Relaxed structures: Sc6InGa

In Sc6InGa, one Sc atom in 24 (next to 4 In and 8 Sc) was replaced by Nb or Ta. All runs used one cell of 32 atoms, in which the atoms and the lattice relaxed.

Sc6InGa (P4/mmm), relaxed in r2SCAN:
{"group": "P4/mmm", "cell": {"a": 4.457, "c": 8.882}, "sites": [["Ga", "1d", 0.5, 0.5, 0.5], ["In", "1c", 0.5, 0.5, 0], ["Sc", "1a", 0, 0, 0], ["Sc", "1b", 0, 0, 0.5], ["Sc", "4i", 0, 0.5, 0.2609]]}

Sc6InGa (P4/mmm), relaxed in PBEsol:
{"group": "P4/mmm", "cell": {"a": 4.395, "c": 8.773}, "sites": [["Ga", "1d", 0.5, 0.5, 0.5], ["In", "1c", 0.5, 0.5, 0], ["Sc", "1a", 0, 0, 0], ["Sc", "1b", 0, 0, 0.5], ["Sc", "4i", 0, 0.5, 0.2603]]}

Sc6InGa (P4/mmm), relaxed in HSE06:
{"group": "P4/mmm", "cell": {"a": 4.49, "c": 8.887}, "sites": [["Ga", "1d", 0.5, 0.5, 0.5], ["In", "1c", 0.5, 0.5, 0], ["Sc", "1a", 0, 0, 0], ["Sc", "1b", 0, 0, 0.5], ["Sc", "4i", 0, 0.5, 0.2608]]}

Sc6InGa (P4/mmm), relaxed in HISS:
{"group": "P4/mmm", "cell": {"a": 4.501, "c": 8.875}, "sites": [["Ga", "1d", 0.5, 0.5, 0.5], ["In", "1c", 0.5, 0.5, 0], ["Sc", "1a", 0, 0, 0], ["Sc", "1b", 0, 0, 0.5], ["Sc", "4i", 0, 0.5, 0.2599]]}

Nb substituting for Sc (next to 4 In and 8 Sc) in Sc6InGa (P4/mmm), 1 in 24, relaxed in r2SCAN:
{"group": "I4/mmm", "cell": {"a": 8.892, "c": 17.63}, "sites": [["Ga", "8f", 0.25, 0.25, 0.25], ["In", "8h", 0.2485, 0.2485, 0.5], ["Nb", "2a", 0, 0, 0], ["Sc", "2b", 0, 0, 0.5], ["Sc", "4c", 0, 0.5, 0], ["Sc", "4d", 0, 0.5, 0.25], ["Sc", "4e", 0, 0, 0.2495], ["Sc", "16n", 0, 0.2448, 0.1238], ["Sc", "16n", 0, 0.2503, 0.3693]]}

Nb substituting for Sc (next to 4 In and 8 Sc) in Sc6InGa (P4/mmm), 1 in 24, relaxed in PBEsol:
{"group": "I4/mmm", "cell": {"a": 8.77, "c": 17.422}, "sites": [["Ga", "8f", 0.25, 0.25, 0.25], ["In", "8h", 0.2492, 0.2492, 0.5], ["Nb", "2a", 0, 0, 0], ["Sc", "2b", 0, 0, 0.5], ["Sc", "4c", 0, 0.5, 0], ["Sc", "4d", 0, 0.5, 0.25], ["Sc", "4e", 0, 0, 0.2495], ["Sc", "16n", 0, 0.2454, 0.1245], ["Sc", "16n", 0, 0.2501, 0.3699]]}

Nb substituting for Sc (next to 4 In and 8 Sc) in Sc6InGa (P4/mmm), 1 in 24, relaxed in HSE06:
{"group": "I4/mmm", "cell": {"a": 8.935, "c": 17.725}, "sites": [["Ga", "8f", 0.25, 0.25, 0.25], ["In", "8h", 0.2479, 0.2479, 0.5], ["Nb", "2a", 0, 0, 0], ["Sc", "2b", 0, 0, 0.5], ["Sc", "4c", 0, 0.5, 0], ["Sc", "4d", 0, 0.5, 0.25], ["Sc", "4e", 0, 0, 0.2502], ["Sc", "16n", 0, 0.2437, 0.1223], ["Sc", "16n", 0, 0.2512, 0.3696]]}

Nb substituting for Sc (next to 4 In and 8 Sc) in Sc6InGa (P4/mmm), 1 in 24, relaxed in HISS:
{"group": "I4/mmm", "cell": {"a": 8.954, "c": 17.704}, "sites": [["Ga", "8f", 0.25, 0.25, 0.25], ["In", "8h", 0.2482, 0.2482, 0.5], ["Nb", "2a", 0, 0, 0], ["Sc", "2b", 0, 0, 0.5], ["Sc", "4c", 0, 0.5, 0], ["Sc", "4d", 0, 0.5, 0.25], ["Sc", "4e", 0, 0, 0.2516], ["Sc", "16n", 0, 0.2428, 0.1228], ["Sc", "16n", 0, 0.2524, 0.37]]}

Ta substituting for Sc (next to 4 In and 8 Sc) in Sc6InGa (P4/mmm), 1 in 24, relaxed in r2SCAN:
{"group": "I4/mmm", "cell": {"a": 8.885, "c": 17.649}, "sites": [["Ga", "8f", 0.25, 0.25, 0.25], ["In", "8h", 0.2487, 0.2487, 0.5], ["Sc", "2b", 0, 0, 0.5], ["Sc", "4c", 0, 0.5, 0], ["Sc", "4d", 0, 0.5, 0.25], ["Sc", "4e", 0, 0, 0.2505], ["Sc", "16n", 0, 0.2436, 0.1236], ["Sc", "16n", 0, 0.2508, 0.3695], ["Ta", "2a", 0, 0, 0]]}

Ta substituting for Sc (next to 4 In and 8 Sc) in Sc6InGa (P4/mmm), 1 in 24, relaxed in PBEsol:
{"group": "I4/mmm", "cell": {"a": 8.766, "c": 17.429}, "sites": [["Ga", "8f", 0.25, 0.25, 0.25], ["In", "8h", 0.2492, 0.2492, 0.5], ["Sc", "2b", 0, 0, 0.5], ["Sc", "4c", 0, 0.5, 0], ["Sc", "4d", 0, 0.5, 0.25], ["Sc", "4e", 0, 0, 0.2503], ["Sc", "16n", 0, 0.2445, 0.1243], ["Sc", "16n", 0, 0.2504, 0.37], ["Ta", "2a", 0, 0, 0]]}

Ta substituting for Sc (next to 4 In and 8 Sc) in Sc6InGa (P4/mmm), 1 in 24, relaxed in HSE06:
{"group": "I4/mmm", "cell": {"a": 8.93, "c": 17.747}, "sites": [["Ga", "8f", 0.25, 0.25, 0.25], ["In", "8h", 0.248, 0.248, 0.5], ["Sc", "2b", 0, 0, 0.5], ["Sc", "4c", 0, 0.5, 0], ["Sc", "4d", 0, 0.5, 0.25], ["Sc", "4e", 0, 0, 0.2511], ["Sc", "16n", 0, 0.2425, 0.1221], ["Sc", "16n", 0, 0.2515, 0.3695], ["Ta", "2a", 0, 0, 0]]}

Ta substituting for Sc (next to 4 In and 8 Sc) in Sc6InGa (P4/mmm), 1 in 24, relaxed in HISS:
{"group": "I4/mmm", "cell": {"a": 8.945, "c": 17.739}, "sites": [["Ga", "8f", 0.25, 0.25, 0.25], ["In", "8h", 0.2487, 0.2487, 0.5], ["Sc", "2b", 0, 0, 0.5], ["Sc", "4c", 0, 0.5, 0], ["Sc", "4d", 0, 0.5, 0.25], ["Sc", "4e", 0, 0, 0.2527], ["Sc", "16n", 0, 0.2414, 0.1228], ["Sc", "16n", 0, 0.253, 0.3701], ["Ta", "2a", 0, 0, 0]]}
